Relaxed structures: Au3Ag2Zn

In Au3Ag2Zn, every Au atom was replaced by Cu or Cd. Each began in the structure of Au3Ag2Zn, and the atoms and the lattice relaxed within its symmetry.

Au3Ag2Zn (Cmmm), relaxed in r2SCAN (VASP) (doubtful):
{"group": "Cmmm", "cell": {"a": 4.134, "b": 12.517, "c": 7.826}, "sites": [["Ag", "2a", 0, 0, 0], ["Ag", "2d", 0, 0, 0.5], ["Ag", "4i", 0, 0.3323, 0], ["Au", "4l", 0, 0.5, 0.2539], ["Au", "8n", 0, 0.1705, 0.2677], ["Zn", "4j", 0, 0.3385, 0.5]]}

Cu3Ag2Zn (Cmmm), relaxed in PBEsol (VASP):
{"group": "Cmmm", "cell": {"a": 3.871, "b": 11.519, "c": 7.29}, "sites": [["Ag", "2a", 0, 0, 0], ["Ag", "2d", 0, 0, 0.5], ["Ag", "4i", 0, 0.3335, 0], ["Cu", "4l", 0, 0.5, 0.2566], ["Cu", "8n", 0, 0.1706, 0.2614], ["Zn", "4j", 0, 0.3337, 0.5]]}

Cd3Ag2Zn (Cmmm), relaxed in PBEsol (VASP):
{"group": "Cmmm", "cell": {"a": 4.217, "b": 12.754, "c": 7.982}, "sites": [["Ag", "2a", 0, 0, 0], ["Ag", "2d", 0, 0, 0.5], ["Ag", "4i", 0, 0.3329, 0], ["Cd", "4l", 0, 0.5, 0.2519], ["Cd", "8n", 0, 0.168, 0.2558], ["Zn", "4j", 0, 0.3341, 0.5]]}

Cu3Ag2Zn (Cmmm), held on the lattice of Au3Ag2Zn, relaxed in r2SCAN (VASP):
{"group": "Cmmm", "cell": {"a": 4.133, "b": 12.507, "c": 7.834}, "sites": [["Ag", "2a", 0, 0, 0], ["Ag", "2d", 0, 0, 0.5], ["Ag", "4i", 0, 0.3337, 0], ["Cu", "4l", 0, 0.5, 0.2568], ["Cu", "8n", 0, 0.1757, 0.2686], ["Zn", "4j", 0, 0.336, 0.5]]}

Cu3Ag2Zn (Cmmm), held on the lattice of Au3Ag2Zn, relaxed in PBEsol (VASP):
{"group": "Cmmm", "cell": {"a": 4.041, "b": 12.177, "c": 7.956}, "sites": [["Ag", "2a", 0, 0, 0], ["Ag", "2d", 0, 0, 0.5], ["Ag", "4i", 0, 0.3333, 0], ["Cu", "4l", 0, 0.5, 0.2551], ["Cu", "8n", 0, 0.1718, 0.2619], ["Zn", "4j", 0, 0.3351, 0.5]]}
